Crystal record: La4Mn3Sb8 (P-4m2)

The starting structure is Materials Project mp-1223277.

VASP relaxed the atoms and the lattice in PBE, with PBE PAW potentials (Mn_pv, Sb, La), a 520 eV cutoff, Gaussian smearing of 0.1 eV and 6×6×1 k-points along the computed cell's own vectors. The spins are collinear and spin–orbit coupling is left out, so no moment has an orbital part. An atom's moment is the part within a sphere round it, so the atoms' moments needn't add up to the cell's. In a test, such moments on V to Ni lay typically 0.2 to 0.4 μB from measured ordered moments. In a test, a search of spin orders like the one below ended with antiparallel spins for three in four known antiferromagnets, and with parallel ones for seven in eight ferromagnets.

Computing times, on virtual CPUs of a shared Intel Xeon server
Method | k-points | Work | Runs | Total CPU time
PBE (VASP) | 6×6×1 | 1 cell of 15 atoms, relaxed | 8 | 4.2 h
A total includes any relaxation, mostly from another method's geometry, and further runs for band edges, spin states, other properties or references, whose cells and meshes can differ.

The PBE formation energy is against the pure elements, each relaxed by the same method, and has no fitted corrections. In a test on known compounds, such values lay typically 0.05 eV per atom from measured enthalpies, and over 0.18 in one case of ten. It doesn't show whether the crystal is stable against other compounds.

The crystal is tetragonal, P-4m2 (No. 115), with a = 4.411 Å, c = 21.233 Å. These and the sites are of the conventional cell, and the computed one has 15 atoms.

Element | Site | Position | Spin moment in PBE (μB)
Mn | 1c | 1/2, 1/2, 1/2 | 3.52
Mn | 1a | 0, 0, 0 | 3.66
Mn | 1d | 0, 0, 1/2 | −3.52
Sb | 2f | 1/2, 1/2, 0.2451 | 0.01
Sb | 2e | 0, 0, 0.2447 | −0.01
Sb | 2g | 1/2, 0, 0.0686 | −0.03
Sb | 2g | 0, 1/2, 0.4228 | 0.00
La | 2g | 1/2, 0, 0.3652 | 0.00
La | 2g | 0, 1/2, 0.1223 | 0.08

Property | Method and value
Net spin moment of the 15-atom cell | PBE gives 4.28 μB
Formation energy | PBE gives −0.660 eV/atom
Volume | PBE gives 27.54 Å³ per atom

In PBE the state given has antiparallel spins that don't cancel, and no gap or one of under 0.1 eV. Its spins started with sizes of 4 μB on Mn. The crystal was first relaxed from a start with parallel spins, and two other patterns of signs were then tried at that geometry. The lower lay 21 meV per atom of Mn below the first state, so it was relaxed in its turn and is the one given. The first had parallel spins, with a net moment of 12.12 μB for this cell. An order that wasn't tried may lie lower. The relaxation kept the symmetry of the atoms and their starting spins. Any distortions of under 0.02 Å were then averaged out.